CaGaAlS4 (Cmcm)

CaGaAlS4 was built from CaInAlS4 (Cmcm) by replacing In by Ga.

Method
We optimised the atoms and lattice with plane-wave r2SCAN in our DFT code, keeping the symmetry. We then ran the hybrid HSE06 (our DFT code) on the result.

Computing times, on virtual CPUs of a shared AMD EPYC server
Method | k-points | One run
r2SCAN (our DFT code) | 4×4×3 | 42 s on 1 CPU
r2SCAN+rVV10 (our DFT code) | 4×4×3 | 25 s on 1 CPU
mTASK (VASP) | 4×4×3 | not given
B3LYP (VASP) | 2×2×2 | not given
HSE06 (our DFT code) | 2×2×2 | 52 s on 1 CPU
One run is the wall time to compute the 14-atom cell from scratch, at fixed geometry with those k-points, plus any analysis of its bands, orbitals and charges, which differs between methods.

The formation energy's elemental references include the S8 molecule. For the thermal conductivity, force constants were fitted to randomly displaced supercells, with k-meshes of their own, for the phonons' Boltzmann equation with three-phonon, four-phonon and isotope scattering. The crystal is perfect, ordered and at its 0 K volume, and conduction and scattering by electrons are left out. With r2SCAN or PBEsol, half of about 90 measured crystals came within a fifth and nine in ten within a factor of 2, not counting the softest and most anharmonic, for which no value is given. Heat that tunnels between modes is added, by Wigner's formula. A random alloy can conduct several times less than an ordered one, and tens of times less if its masses differ widely. A learned potential lacks long-range dipole forces, and is typically 10 to 25% from DFT.

Properties
Method | Band gap (eV) | Formation energy (eV/atom) | Volume per atom (Å³) | Mean lattice thermal conductivity at 300 K (W/(m K))
r2SCAN | 2.06 | −1.448 | 22.78 | 8.33
HSE06 | 2.80 | n/a | n/a | n/a

In r2SCAN the valence edge is mainly S p; the conduction edge is mainly Ca d, Ga s and S p.

Stability
At 0 K, r2SCAN finds no imaginary vibration at the zone centre, though PBEsol in our DFT code finds almost no stiffness against one strain.

Structure
The crystal is orthorhombic (Cmcm). Its primitive cell in extended XYZ format, in Å:
14
Lattice="3.7739 -5.6564 0 3.7739 5.6564 0 0 0 7.4687" pbc="T T T"
Al 3.774 1.559 5.602
Al 3.774 -1.559 1.867
S 3.774 -2.85 0.021
S 3.774 2.85 7.448
S 3.774 2.85 3.755
S 3.774 -2.85 3.714
S 5.448 0.01 5.602
S 2.1 -0.01 1.867
S 5.448 -0.01 1.867
S 2.1 0.01 5.602
Ca 0 0 3.734
Ca 0 0 0
Ga 3.774 -1.594 5.602
Ga 3.774 1.594 1.867